Crystal record: B4P3N (P63mc)

This crystal was built from BN (P63mc) by replacing 75% of the N by P in an ordered pattern.

Method
PBEsol: plane-wave DFT (VASP), gave the structure
HSE06@PBE: hybrid DFT (GPAW), at the PBEsol geometry
SevenNet-l3i5: machine-learned potential, relaxed for itself

Computing times, on virtual CPUs of a shared server
Method | k-points | One run
PBEsol (VASP) | 6×6×6 | not given
HSE06@PBE (GPAW) | 3×3×3 | 76 s on 4 CPUs
SevenNet-l3i5 | n/a | 1.2 s on 1 CPU
One run is the wall time to compute the 16-atom cell from scratch, at fixed geometry with those k-points, plus any analysis of its bands, orbitals and charges, which differs between methods.

The formation energy's elemental references include orthorhombic P. In PBEsol, the conduction edge lies off the points of symmetry and was only roughly located, which at times puts the electron mass 10% or more off.

Structure
data_B4P3N
_symmetry_space_group_name_H-M 'P63mc'
_symmetry_Int_Tables_number 186
_cell_length_a 6.069
_cell_length_b 6.069
_cell_length_c 5.03
_cell_angle_alpha 90
_cell_angle_beta 90
_cell_angle_gamma 120
loop_
_atom_site_label
_atom_site_fract_x
_atom_site_fract_y
_atom_site_fract_z
B1 0.1869 0.3738 0.4835
B2 0.3333 0.6667 0.0519
P1 0.3452 0.1726 0.3746
N1 0.3333 0.6667 0.3736

Stability
At 0 K, SevenNet-l3i5 finds no imaginary vibration in a supercell of 32 atoms. Its PBEsol energy of mixing from BN and BP in the P63mc structure is +271 meV/atom.

Properties
Band gap (eV): PBEsol gives 0.64, HSE06@PBE gives 1.54
Formation energy (eV/atom): PBEsol gives −0.392, SevenNet-l3i5 gives −0.286
Volume per atom (Å³): PBEsol gives 10.03, SevenNet-l3i5 gives 10.29
Bulk modulus (GPa): SevenNet-l3i5 gives 175
Harmonic-mean electron mass (m_e): PBEsol gives 0.394
Harmonic-mean hole mass (m_e): PBEsol gives 0.33

In PBEsol the gap is indirect; the valence edge is mainly P p and B p; the conduction edge is mainly B s and N s. The tight-binding model GFN1-xTB disagrees on the harmonic-mean electron mass, giving 0.972 m_e.